Relaxed structures: Hf2Mn3Ga

In Hf2Mn3Ga at 5 GPa, every Hf atom was replaced by Sc or Zr. Each began in the structure of Hf2Mn3Ga, and the atoms and the lattice relaxed at 5 GPa within its symmetry.

Hf2Mn3Ga (R-3m), at 5 GPa, relaxed in SCAN (VASP):
{"group": "R-3m", "cell": {"a": 4.797, "c": 12.335}, "sites": [["Ga", "3a", 0, 0, 0], ["Hf", "6c", 0, 0, 0.3816], ["Mn", "9d", 0, 0.5, 0.5]]}

Hf2Mn3Ga (R-3m), at 5 GPa, relaxed in TM (VASP):
{"group": "R-3m", "cell": {"a": 4.838, "c": 12.307}, "sites": [["Ga", "3a", 0, 0, 0], ["Hf", "6c", 0, 0, 0.38], ["Mn", "9d", 0, 0.5, 0.5]]}

Sc2Mn3Ga (R-3m), at 5 GPa, relaxed in r2SCAN (VASP):
{"group": "R-3m", "cell": {"a": 4.803, "c": 12.56}, "sites": [["Ga", "3a", 0, 0, 0], ["Mn", "9d", 0, 0.5, 0.5], ["Sc", "6c", 0, 0, 0.3806]]}

Sc2Mn3Ga (R-3m), at 5 GPa, relaxed in PBEsol (GPAW):
{"group": "R-3m", "cell": {"a": 4.779, "c": 12.475}, "sites": [["Ga", "3a", 0, 0, 0], ["Mn", "9d", 0, 0.5, 0.5], ["Sc", "6c", 0, 0, 0.3803]]}

Sc2Mn3Ga (R-3m), at 5 GPa, relaxed in TM (VASP):
{"group": "R-3m", "cell": {"a": 4.808, "c": 12.481}, "sites": [["Ga", "3a", 0, 0, 0], ["Mn", "9d", 0, 0.5, 0.5], ["Sc", "6c", 0, 0, 0.3795]]}

Zr2Mn3Ga (R-3m), at 5 GPa, relaxed in r2SCAN (VASP):
{"group": "R-3m", "cell": {"a": 4.862, "c": 12.525}, "sites": [["Ga", "3a", 0, 0, 0], ["Mn", "9d", 0, 0.5, 0.5], ["Zr", "6c", 0, 0, 0.3812]]}

Zr2Mn3Ga (R-3m), at 5 GPa, relaxed in PBEsol (GPAW):
{"group": "R-3m", "cell": {"a": 4.841, "c": 12.427}, "sites": [["Ga", "3a", 0, 0, 0], ["Mn", "9d", 0, 0.5, 0.5], ["Zr", "6c", 0, 0, 0.3802]]}

Zr2Mn3Ga (R-3m), at 5 GPa, relaxed in SCAN (VASP):
{"group": "R-3m", "cell": {"a": 4.837, "c": 12.497}, "sites": [["Ga", "3a", 0, 0, 0], ["Mn", "9d", 0, 0.5, 0.5], ["Zr", "6c", 0, 0, 0.3816]]}

Zr2Mn3Ga (R-3m), at 5 GPa, relaxed in TM (VASP):
{"group": "R-3m", "cell": {"a": 4.865, "c": 12.458}, "sites": [["Ga", "3a", 0, 0, 0], ["Mn", "9d", 0, 0.5, 0.5], ["Zr", "6c", 0, 0, 0.3801]]}
